InGaBP3 (P63mc)

This crystal was derived from InGaAlN3 (P63mc; itself made from GaN by substitution) by replacing N by P, then replacing Al by B.

r2SCAN: meta-GGA DFT (our DFT code), gave the structure
HSE06: hybrid DFT (our DFT code), at the r2SCAN geometry
PBEsol: plane-wave DFT (our DFT code), relaxed for itself

Computing times, on virtual CPUs of a shared Intel Xeon server
Method | k-points | One run
r2SCAN (our DFT code) | 8×8×2 | 2.2 min on 1 CPU
PBEsol (our DFT code) | 8×8×2 | 2.4 min on 1 CPU
r2SCAN+rVV10 (our DFT code) | 8×8×2 | 2.2 min on 1 CPU
HSE12 (our DFT code) | 5×5×1 | 4 min on 1 CPU
HSE06 (our DFT code) | 4×4×1 | 3.5 min on 1 CPU
One run is the wall time to compute the 12-atom cell from scratch, at fixed geometry with those k-points, plus any analysis of its bands, orbitals and charges, which differs between methods. Semilocal runs correct the energies, forces and stresses of HSE06 (our DFT code) for a coarse k-mesh, and a single run's time leaves them out.

The formation energy's elemental references include orthorhombic P. The HSE06 k-mesh is coarse, which can put its gap about 0.05 eV off.

The crystal is hexagonal (P63mc). Its primitive cell in POSCAR format:
InGaBP3
1.0
3.727 0 0
-1.8635 3.2277 0
0 0 18.9723
P B Ga In
6 2 2 2
Direct
0.6667 0.3333 0.2804
0.3333 0.6667 0.1123
0.6667 0.3333 0.6123
0.3333 0.6667 0.4748
0.6667 0.3333 0.9748
0.3333 0.6667 0.7804
0.6667 0.3333 0.5078
0.3333 0.6667 0.0078
0.6667 0.3333 0.1585
0.3333 0.6667 0.6585
0.3333 0.6667 0.3412
0.6667 0.3333 0.8412

Band gap (eV): r2SCAN gives 0.18, HSE06 gives 0.70, PBEsol gives 0.00
Formation energy (eV/atom): r2SCAN gives −0.103, PBEsol gives −0.014
Volume per atom (Å³): r2SCAN gives 19.02, PBEsol gives 18.71
Bulk modulus (GPa): PBEsol gives 86

The r2SCAN gap is so narrow that the bands may be crossed or inverted. GAM in the program VASP disagrees on the formation energy, giving 0.149 eV/atom.

At 0 K, PBEsol finds no imaginary vibration at the zone centre.